Orthorhombic Au3Ag2In2Sn2 from first principles

The starting structure is that of AuIn2 (Fm-3m), with 1/3 of the In replaced by Ag and 1/3 of the In replaced by Sn in one ordered arrangement.

Method
The geometry is from PBE (VASP, 450 eV cutoff) under symmetry constraints. Values from the machine-learned potential SevenNet-0 follow a separate relaxation.

Computing times, on virtual CPUs of a shared server
Method | k-points | Work | Runs | Total CPU time
PBE (VASP) | 6×6×6 | 5 cells of 9 atoms, relaxed | 21 | 90 min
TPSS (VASP) | 6×6×6 | 5 cells of 9 atoms, fixed geometry | 12 | 88 min
SevenNet-0 | n/a | 5 cells of 9 atoms, relaxed, some with phonons | 124 | 0.8 min
This crystal was computed as one of a series. A total includes any relaxation, mostly from another method's geometry, and further runs for band edges, spin states, other properties or references, whose cells and meshes can differ.

The density of states is a broadened average over interpolated bands, and can be 20% or more from the value at the Fermi level itself.

Structure
data_Au3Ag2In2Sn2
_symmetry_space_group_name_H-M 'Imm2'
_symmetry_Int_Tables_number 44
_cell_length_a 4.591
_cell_length_b 4.685
_cell_length_c 19.853
_cell_angle_alpha 90
_cell_angle_beta 90
_cell_angle_gamma 90
loop_
_atom_site_label
_atom_site_fract_x
_atom_site_fract_y
_atom_site_fract_z
Ag1 0.5 0 0.2505
Ag2 0.5 0 0.4161
In1 0 0.5 0.0783
In2 0 0.5 0.4158
Sn1 0 0.5 0.251
Sn2 0.5 0 0.0881
Au1 0 0 0.9997
Au2 0 0 0.3329
Au3 0 0 0.6677

Properties
Property | Method and value
Formation energy (eV/atom) | PBE gives −0.122, SevenNet-0 gives −0.139
Volume per atom (Å³) | PBE gives 23.72, SevenNet-0 gives 23.97
Density of states at E_F (states/eV per atom) | PBE gives 0.36

It has no band gap in PBE.

Stability
At 0 K, SevenNet-0 finds a vibration that is very soft or unstable.